Relaxed structures: SrNbO3

Films of SrNbO3 with (100) faces were cut to different thicknesses. Each has the bulk's composition, and bare surfaces. The in-plane lattice was held at the bulk's, and all atoms relaxed.

SrNbO3 (Pnma), relaxed in r2SCAN+rVV10:
{"group": "Pnma", "cell": {"a": 5.675, "b": 8.051, "c": 5.681}, "sites": [["Nb", "4a", 0, 0, 0], ["O", "4c", 0.0035, 0.25, 0.9661], ["O", "8d", 0.2237, 0.0172, 0.2763], ["Sr", "4c", 0.0127, 0.75, 0.5006]]}

The (100) surface of SrNbO3 (Pnma), 5.7 Å film, relaxed in r2SCAN:
20
Lattice="8.0684 0 0 0 5.6968 0 0 0 18.3571" pbc="T T F"
O 0.089 1.531 6.79
O 3.946 1.531 6.79
Sr 6.051 2.767 7.323
Sr 2.017 3.024 7.501
Nb 0.021 0.176 8.023
Nb 4.013 0.176 8.023
O 6.051 0.241 8.124
O 2.017 5.57 8.073
O 4.187 3.886 8.538
O 7.915 3.886 8.538
O 0.153 1.038 9.819
O 3.881 1.038 9.819
O 2.017 3.089 10.233
O 6.051 2.722 10.285
Nb 4.055 3.024 10.334
Nb 8.048 3.024 10.334
Sr 6.051 0.175 10.856
Sr 2.017 5.615 11.034
O 4.123 4.379 11.567
O 7.98 4.379 11.567

The (100) surface of SrNbO3 (Pnma), 5.7 Å film, relaxed in PBEsol:
20
Lattice="8.0298 0 0 0 5.6635 0 0 0 18.3571" pbc="T T F"
O 0.091 1.528 6.802
O 3.924 1.528 6.802
Sr 6.022 2.719 7.306
Sr 2.007 2.999 7.542
Nb 0.024 0.176 8.048
Nb 3.991 0.176 8.048
O 6.022 0.271 8.133
O 2.007 5.53 8.072
O 4.19 3.864 8.523
O 7.855 3.864 8.523
O 0.175 1.033 9.835
O 3.84 1.033 9.835
O 2.007 3.103 10.224
O 6.022 2.698 10.286
Nb 4.039 3.007 10.309
Nb 8.005 3.007 10.309
Sr 6.022 0.167 10.815
Sr 2.007 5.55 11.051
O 4.106 4.359 11.555
O 7.938 4.359 11.555

The (100) surface of SrNbO3 (Pnma), 5.7 Å film, relaxed in r2SCAN+rVV10:
20
Lattice="8.0507 0 0 0 5.6809 0 0 0 18.3571" pbc="T T F"
O 0.089 1.53 6.793
O 3.936 1.53 6.793
Sr 6.038 2.764 7.322
Sr 2.013 3.014 7.502
Nb 0.02 0.175 8.024
Nb 4.005 0.175 8.024
O 6.038 0.239 8.13
O 2.013 5.552 8.077
O 4.178 3.872 8.539
O 7.898 3.872 8.539
O 0.153 1.031 9.818
O 3.872 1.031 9.818
O 2.013 3.079 10.227
O 6.038 2.712 10.28
Nb 4.046 3.015 10.333
Nb 8.03 3.015 10.333
Sr 6.038 0.174 10.855
Sr 2.013 5.605 11.035
O 4.114 4.371 11.565
O 7.962 4.371 11.565

The (100) surface of SrNbO3 (Pnma), 8.5 Å film, relaxed in r2SCAN:
30
Lattice="8.0684 0 0 0 5.6968 0 0 0 21.189" pbc="T T F"
O 0.003 1.692 6.774
O 4.032 1.692 6.774
Sr 2.017 2.916 7.725
Sr 6.051 2.914 7.713
Nb -0.001 0.156 7.797
Nb 4.035 0.156 7.797
O 2.017 5.618 7.832
O 6.051 5.617 7.816
O 4.042 4.025 8.919
O 8.06 4.025 8.919
O 4.041 1.136 9.507
O 8.061 1.136 9.507
Sr 2.017 0.008 10.596
Nb 0 2.848 10.595
O 2.017 2.847 10.581
Nb 4.034 2.848 10.595
O 6.051 2.85 10.608
Sr 6.051 5.689 10.593
O 0.007 4.56 11.682
O 4.027 4.56 11.682
O 0.008 1.672 12.27
O 4.026 1.672 12.27
O 2.017 0.08 13.373
O 6.051 0.079 13.357
Nb 0.001 5.54 13.392
Nb 4.033 5.54 13.392
Sr 2.017 2.783 13.476
Sr 6.051 2.781 13.464
O 4.037 4.005 14.415
O 8.066 4.005 14.415

The (100) surface of SrNbO3 (Pnma), 8.5 Å film, relaxed in PBEsol:
30
Lattice="8.0298 0 0 0 5.6635 0 0 0 21.189" pbc="T T F"
O 0.003 1.702 6.809
O 4.012 1.702 6.809
Nb 0.001 0.15 7.823
Nb 4.014 0.15 7.823
Sr 2.007 2.883 7.765
Sr 6.022 2.879 7.763
O 2.007 5.596 7.83
O 6.022 5.609 7.835
O 4.019 4.013 8.917
O 8.026 4.013 8.917
O 0.007 1.121 9.519
O 4.008 1.121 9.519
Sr 6.022 0.003 10.59
Nb 0 2.832 10.595
O 2.007 2.84 10.597
Nb 4.015 2.832 10.595
O 6.022 2.823 10.592
Sr 2.007 5.66 10.599
O 4.022 4.543 11.67
O 8.023 4.543 11.67
O 0.004 1.65 12.272
O 4.011 1.65 12.272
O 2.007 0.054 13.354
O 6.022 0.068 13.359
Sr 2.007 2.784 13.426
Sr 6.022 2.78 13.424
Nb 4.016 5.513 13.366
Nb 8.029 5.513 13.366
O 4.017 3.962 14.38
O 8.027 3.962 14.38

The (100) surface of SrNbO3 (Pnma), 8.5 Å film, relaxed in r2SCAN+rVV10:
30
Lattice="8.0507 0 0 0 5.6809 0 0 0 21.189" pbc="T T F"
O 0.001 1.695 6.781
O 4.024 1.695 6.781
Sr 2.013 2.911 7.729
Sr 6.038 2.909 7.725
Nb 0 0.157 7.797
Nb 4.026 0.157 7.797
O 2.013 5.6 7.832
O 6.038 5.602 7.827
O 4.028 4.017 8.926
O 8.048 4.017 8.926
O 4.027 1.132 9.509
O 8.049 1.132 9.509
Sr 2.013 0.002 10.596
Nb 0 2.84 10.595
O 2.013 2.841 10.59
Nb 4.025 2.84 10.595
O 6.038 2.84 10.599
Sr 6.038 5.678 10.594
O 0.002 4.549 11.68
O 4.024 4.549 11.68
O 0.003 1.664 12.263
O 4.022 1.664 12.263
O 2.013 0.079 13.362
O 6.038 0.08 13.357
Nb 0 5.524 13.392
Nb 4.025 5.524 13.392
Sr 2.013 2.772 13.465
Sr 6.038 2.77 13.46
O 4.027 3.986 14.408
O 8.05 3.986 14.408

The (100) surface of SrNbO3 (Pnma), 11.3 Å film, relaxed in r2SCAN:
40
Lattice="8.0684 0 0 0 5.6968 0 0 0 24.021" pbc="T T F"
O 4.035 1.702 6.773
O 8.067 1.702 6.773
Sr 2.017 2.938 7.696
Sr 6.051 2.94 7.697
Nb 0 0.161 7.781
Nb 4.034 0.161 7.781
O 2.017 5.609 7.805
O 6.051 5.607 7.806
O 0 4.036 8.944
O 4.034 4.036 8.944
O 0.001 1.111 9.505
O 4.033 1.111 9.505
Nb 0 2.839 10.576
O 2.017 2.834 10.569
Nb 4.034 2.839 10.576
O 6.051 2.831 10.568
Sr 2.017 5.654 10.604
Sr 6.051 5.656 10.605
O -0.001 4.449 11.808
O 4.035 4.449 11.808
O 0.001 1.6 12.213
O 4.033 1.6 12.213
Sr 2.017 2.808 13.416
Sr 6.051 2.806 13.417
Nb 0 5.687 13.445
Nb 4.034 5.687 13.445
O 2.017 5.68 13.453
O 6.051 5.682 13.452
O 4.035 3.96 14.516
O 8.067 3.96 14.516
O 0 1.187 15.077
O 4.035 1.187 15.077
O 2.017 2.759 16.215
O 6.051 2.761 16.216
Nb 0 3.01 16.24
Nb 4.034 3.01 16.24
Sr 2.017 0.091 16.324
Sr 6.051 0.09 16.325
O 0.001 4.55 17.248
O 4.033 4.55 17.248

The (100) surface of SrNbO3 (Pnma), 11.3 Å film, relaxed in PBEsol:
40
Lattice="8.0298 0 0 0 5.6635 0 0 0 24.021" pbc="T T F"
O 0.001 1.698 6.811
O 4.014 1.698 6.811
Nb 0 0.148 7.821
Nb 4.015 0.148 7.821
Sr 2.007 2.885 7.763
Sr 6.022 2.885 7.76
O 2.007 5.585 7.831
O 6.022 5.59 7.832
O 4.017 4.012 8.933
O 8.027 4.012 8.933
O 0.003 1.1 9.526
O 4.012 1.1 9.526
Nb 0 2.83 10.589
O 2.007 2.826 10.576
Nb 4.015 2.83 10.589
O 6.022 2.817 10.576
Sr 2.007 5.628 10.625
Sr 6.022 5.63 10.62
O 4.018 4.438 11.796
O 8.027 4.438 11.796
O 0.003 1.606 12.225
O 4.012 1.606 12.225
Sr 2.007 2.798 13.401
Sr 6.022 2.796 13.396
O 2.007 5.648 13.445
Nb 0 5.662 13.432
Nb 4.015 5.662 13.432
O 6.022 5.658 13.445
O 4.018 3.932 14.495
O 8.027 3.932 14.495
O 0.002 1.18 15.088
O 4.013 1.18 15.088
O 2.007 2.759 16.189
O 6.022 2.754 16.19
Nb 0 2.979 16.2
Nb 4.015 2.979 16.2
Sr 2.007 0.053 16.261
Sr 6.022 0.053 16.258
O 4.016 4.53 17.21
O 8.029 4.53 17.21

The (100) surface of SrNbO3 (Pnma), 11.3 Å film, relaxed in r2SCAN+rVV10:
40
Lattice="8.0507 0 0 0 5.6809 0 0 0 24.021" pbc="T T F"
O 0 1.703 6.785
O 4.025 1.703 6.785
Sr 2.013 2.93 7.708
Sr 6.038 2.929 7.709
Nb 0 0.16 7.787
Nb 4.025 0.16 7.787
O 2.013 5.592 7.816
O 6.038 5.593 7.817
O 0 4.026 8.952
O 4.025 4.026 8.952
O 0 1.105 9.513
O 4.025 1.105 9.513
Nb 0 2.83 10.579
O 2.013 2.824 10.572
Nb 4.025 2.83 10.579
O 6.038 2.824 10.571
Sr 2.013 5.638 10.607
Sr 6.038 5.638 10.609
O 0 4.437 11.808
O 4.025 4.437 11.808
O 0 1.597 12.213
O 4.026 1.597 12.213
Sr 2.013 2.798 13.412
Sr 6.038 2.797 13.414
Nb 0 5.671 13.442
O 2.013 5.665 13.45
Nb 4.025 5.671 13.442
O 6.038 5.664 13.449
O 0 3.945 14.508
O 4.025 3.945 14.508
O 0 1.186 15.069
O 4.026 1.186 15.069
O 2.013 2.752 16.204
O 6.038 2.752 16.205
Nb 0 3 16.234
Nb 4.025 3 16.234
Sr 2.013 0.089 16.312
Sr 6.038 0.089 16.313
O 0 4.544 17.236
O 4.026 4.544 17.236
